Relaxed structures: HfTiN2

In HfTiN2, every Hf atom was replaced by Zr, Nb or Mo. Each began in the structure of HfTiN2, and the atoms and the lattice relaxed within its symmetry.

NbTiN2 (P-6m2), relaxed in LDA (VASP):
{"group": "P-6m2", "cell": {"a": 2.919, "c": 5.265}, "sites": [["N", "2g", 0, 0, 0.255], ["Nb", "1c", "1/3", "2/3", 0], ["Ti", "1f", "2/3", "1/3", 0.5]]}

NbTiN2 (P-6m2), relaxed in r2SCAN (our DFT code):
{"group": "P-6m2", "cell": {"a": 2.952, "c": 5.349}, "sites": [["N", "2g", 0, 0, 0.2549], ["Nb", "1c", "1/3", "2/3", 0], ["Ti", "1f", "2/3", "1/3", 0.5]]}

MoTiN2 (P-6m2), held on the lattice of HfTiN2, relaxed in PBEsol (our DFT code):
{"group": "P-6m2", "cell": {"a": 3.03, "c": 5.229}, "sites": [["Mo", "1c", "1/3", "2/3", 0], ["N", "2g", 0, 0, 0.249], ["Ti", "1f", "2/3", "1/3", 0.5]]}

MoTiN2 (P-6m2), held on the lattice of HfTiN2, relaxed in LDA (VASP):
{"group": "P-6m2", "cell": {"a": 3.005, "c": 5.188}, "sites": [["Mo", "1c", "1/3", "2/3", 0], ["N", "2g", 0, 0, 0.2495], ["Ti", "1f", "2/3", "1/3", 0.5]]}

MoTiN2 (P-6m2), held on the lattice of HfTiN2, relaxed in r2SCAN (our DFT code):
{"group": "P-6m2", "cell": {"a": 3.047, "c": 5.267}, "sites": [["Mo", "1c", "1/3", "2/3", 0], ["N", "2g", 0, 0, 0.2481], ["Ti", "1f", "2/3", "1/3", 0.5]]}
